Relaxed structures: ZrAs

In ZrAs, every As atom was replaced by N, Si or Ge. Each began in the structure of ZrAs, and the atoms and the lattice relaxed within its symmetry.

ZrAs (Fm-3m), relaxed in LDA (GPAW):
{"group": "Fm-3m", "cell": {"a": 5.362}, "sites": [["As", "4a", 0, 0, 0], ["Zr", "4b", 0, 0, 0.5]]}

ZrSi (Fm-3m), relaxed in LDA (GPAW):
{"group": "Fm-3m", "cell": {"a": 5.303}, "sites": [["Si", "4a", 0, 0, 0], ["Zr", "4b", 0, 0, 0.5]]}

ZrGe (Fm-3m), relaxed in LDA (GPAW):
{"group": "Fm-3m", "cell": {"a": 5.365}, "sites": [["Ge", "4a", 0, 0, 0], ["Zr", "4b", 0, 0, 0.5]]}

ZrSi (Fm-3m), held on the lattice of ZrAs, relaxed in LDA (GPAW):
{"group": "Fm-3m", "cell": {"a": 5.362}, "sites": [["Si", "4a", 0, 0, 0], ["Zr", "4b", 0, 0, 0.5]]}
